Relaxed structures: GaP

In GaP, every Ga atom was replaced by B or In. Each began in the structure of GaP, and the atoms and the lattice relaxed within its symmetry.

GaP (F-43m), relaxed in r2SCAN+SOC (VASP):
{"group": "F-43m", "cell": {"a": 5.452}, "sites": [["Ga", "4a", 0, 0, 0], ["P", "4c", 0.25, 0.25, 0.25]]}

BP (F-43m), relaxed in RPBE+D3 (GPAW):
{"group": "F-43m", "cell": {"a": 4.543}, "sites": [["B", "4a", 0, 0, 0], ["P", "4c", 0.25, 0.25, 0.25]]}

BP (F-43m), relaxed in r2SCAN+SOC (VASP):
{"group": "F-43m", "cell": {"a": 4.532}, "sites": [["B", "4a", 0, 0, 0], ["P", "4c", 0.25, 0.25, 0.25]]}

InP (F-43m), relaxed in RPBE+D3 (GPAW):
{"group": "F-43m", "cell": {"a": 5.933}, "sites": [["In", "4a", 0, 0, 0], ["P", "4c", 0.25, 0.25, 0.25]]}
